Relaxed structures: GeSi2N4

A uniaxial stress strained GeSi2N4 along [100]. Positive strain is tensile. Indices refer to the conventional cell of the ordered crystal (Pm). On the hexagonal axes of the simpler crystal in which Si and Ge aren't told apart, [100] is of the type <11-20>. The atoms and the rest of the lattice relaxed, so that the only stress is the imposed one.

GeSi2N4 (Pm), -3% uniaxial strain along [100], relaxed in PBEsol (VASP):
{"group": "Pm", "cell": {"a": 7.525, "b": 2.977, "c": 7.795, "beta": 118.79}, "sites": [["Ge", "1a", 0.1798, 0, 0.4204], ["Ge", "1b", 0.7639, 0.5, 0.1667], ["N", "1a", 0.3268, 0, 0.2903], ["N", "1a", 0.3444, 0, 0.6838], ["N", "1a", 0.7085, 0, 0.0176], ["N", "1a", 0.9689, 0, 0.6658], ["N", "1b", 0.0289, 0.5, 0.3495], ["N", "1b", 0.2945, 0.5, 0.9701], ["N", "1b", 0.6595, 0.5, 0.3342], ["N", "1b", 0.6695, 0.5, 0.694], ["Si", "1a", 0.23, 0, 0.8302], ["Si", "1a", 0.6011, 0, 0.7659], ["Si", "1b", 0.3983, 0.5, 0.2258], ["Si", "1b", 0.8259, 0.5, 0.5856]]}

GeSi2N4 (Pm), -1.5% uniaxial strain along [100], relaxed in PBEsol (VASP):
{"group": "Pm", "cell": {"a": 7.642, "b": 2.972, "c": 7.78, "beta": 119.28}, "sites": [["Ge", "1a", 0.1786, 0, 0.4149], ["Ge", "1b", 0.7623, 0.5, 0.1678], ["N", "1a", 0.3315, 0, 0.2929], ["N", "1a", 0.3422, 0, 0.6808], ["N", "1a", 0.702, 0, 0.0172], ["N", "1a", 0.97, 0, 0.6692], ["N", "1b", 0.0283, 0.5, 0.3419], ["N", "1b", 0.2975, 0.5, 0.9705], ["N", "1b", 0.6617, 0.5, 0.3371], ["N", "1b", 0.6686, 0.5, 0.6952], ["Si", "1a", 0.2313, 0, 0.8294], ["Si", "1a", 0.597, 0, 0.7644], ["Si", "1b", 0.4027, 0.5, 0.2282], ["Si", "1b", 0.8264, 0.5, 0.5906]]}

GeSi2N4 (Pm), +1.5% uniaxial strain along [100], relaxed in PBEsol (VASP):
{"group": "Pm", "cell": {"a": 7.754, "b": 2.962, "c": 7.777, "beta": 119.07}, "sites": [["Ge", "1a", 0.7722, 0, 0.1767], ["Ge", "1b", 0.5897, 0.5, 0.7604], ["N", "1a", 0.0418, 0, 0.3384], ["N", "1a", 0.2961, 0, 0.9719], ["N", "1a", 0.6634, 0, 0.3389], ["N", "1a", 0.6741, 0, 0.6914], ["N", "1b", 0.3227, 0.5, 0.6649], ["N", "1b", 0.3319, 0.5, 0.3023], ["N", "1b", 0.6984, 0.5, 0.0268], ["N", "1b", 0.9699, 0.5, 0.6676], ["Si", "1a", 0.4058, 0, 0.2331], ["Si", "1a", 0.8284, 0, 0.5903], ["Si", "1b", 0.178, 0.5, 0.4098], ["Si", "1b", 0.2275, 0.5, 0.8274]]}

GeSi2N4 (Pm), +3% uniaxial strain along [100], relaxed in PBEsol (VASP):
{"group": "Pm", "cell": {"a": 7.743, "b": 2.958, "c": 7.767, "beta": 117.98}, "sites": [["Ge", "1a", 0.7762, 0, 0.1759], ["Ge", "1b", 0.5875, 0.5, 0.76], ["N", "1a", 0.0431, 0, 0.3408], ["N", "1a", 0.2938, 0, 0.9727], ["N", "1a", 0.6646, 0, 0.3378], ["N", "1a", 0.6695, 0, 0.6874], ["N", "1b", 0.3215, 0.5, 0.6659], ["N", "1b", 0.3342, 0.5, 0.3042], ["N", "1b", 0.7035, 0.5, 0.026], ["N", "1b", 0.9684, 0.5, 0.6674], ["Si", "1a", 0.4077, 0, 0.2337], ["Si", "1a", 0.8268, 0, 0.5878], ["Si", "1b", 0.1794, 0.5, 0.4126], ["Si", "1b", 0.2237, 0.5, 0.828]]}

GeSi2N4 (Pm), +3% uniaxial strain along [100], other dimensions held, relaxed in PBEsol (VASP):
{"group": "Pm", "cell": {"a": 7.824, "b": 2.967, "c": 7.846, "beta": 118.68}, "sites": [["Ge", "1a", 0.7748, 0, 0.1781], ["Ge", "1b", 0.5889, 0.5, 0.7619], ["N", "1a", 0.0432, 0, 0.3393], ["N", "1a", 0.295, 0, 0.9711], ["N", "1a", 0.6638, 0, 0.3388], ["N", "1a", 0.672, 0, 0.6905], ["N", "1b", 0.3223, 0.5, 0.6649], ["N", "1b", 0.3328, 0.5, 0.3021], ["N", "1b", 0.7009, 0.5, 0.0277], ["N", "1b", 0.9685, 0.5, 0.6671], ["Si", "1a", 0.4066, 0, 0.2322], ["Si", "1a", 0.8263, 0, 0.5895], ["Si", "1b", 0.1798, 0.5, 0.4108], ["Si", "1b", 0.2251, 0.5, 0.826]]}
